Computed properties of MoRu2Ni2 (I4mm)

The starting structure is that of Ru (Fm-3m), with 2/5 of the Ru replaced by Ni and 1/5 of the Ru replaced by Mo in one ordered arrangement.

r2SCAN: meta-GGA DFT, gave the structure
HSE06: hybrid DFT, relaxed for itself
PBEsol: plane-wave DFT, relaxed for itself

Computing times, on virtual CPUs of a shared AMD EPYC server
Method | k-points | One run
r2SCAN | 14×14×14 | 2.5 min on 1 CPU
PBEsol | 14×14×14 | 1.7 min on 1 CPU
r2SCAN (second run) | 14×14×14 | 93 s on 1 CPU
HSE06 | 11×11×11 | 75 s on 12 CPUs
One run is the wall time to compute the 5-atom cell from scratch, at fixed geometry with those k-points, plus any analysis of its bands, orbitals and charges, which differs between methods.

The properties listed below are for a state with no moment on Ni. HSE06 tends to make a metal's bands too wide and its moments too large, so a GGA is often nearer to measurement. The density of states is a broadened average over interpolated bands, and can be 20% or more from the value at the Fermi level itself. The k-mesh alone can make changes of about 3% in the density of states, so its trend here is hardly resolved.

{"space_group": "I4mm (No. 107)", "abc_angstrom": [2.623, 2.623, 18.521], "angles": [90, 90, 90], "sites": [["Ni", "2a", 0, 0, 0.005], ["Ni", "2a", 0, 0, 0.1969], ["Mo", "2a", 0, 0, 0.4028], ["Ru", "2a", 0, 0, 0.602], ["Ru", "2a", 0, 0, 0.7934]]}

Formation energy (eV/atom): r2SCAN gives 0.166, HSE06 gives 0.273, PBEsol gives 0.129
Volume per atom (Å³): r2SCAN gives 12.74, HSE06 gives 12.55, PBEsol gives 12.59
Bulk modulus (GPa): HSE06 gives 281, PBEsol gives 280
Density of states at E_F (states/eV per atom): r2SCAN gives 1.14, HSE06 gives 0.80, PBEsol gives 1.18
Shear modulus (GPa): HSE06 gives 117, PBEsol gives 122
Debye temperature from elasticity (K): HSE06 gives 468, PBEsol gives 477

It has no band gap in r2SCAN, and the states at the Fermi level are mainly Ru d and Ni d. It has none in HSE06 either.

At 0 K, r2SCAN finds no imaginary vibration at the zone centre. In r2SCAN it is unstable against its elements.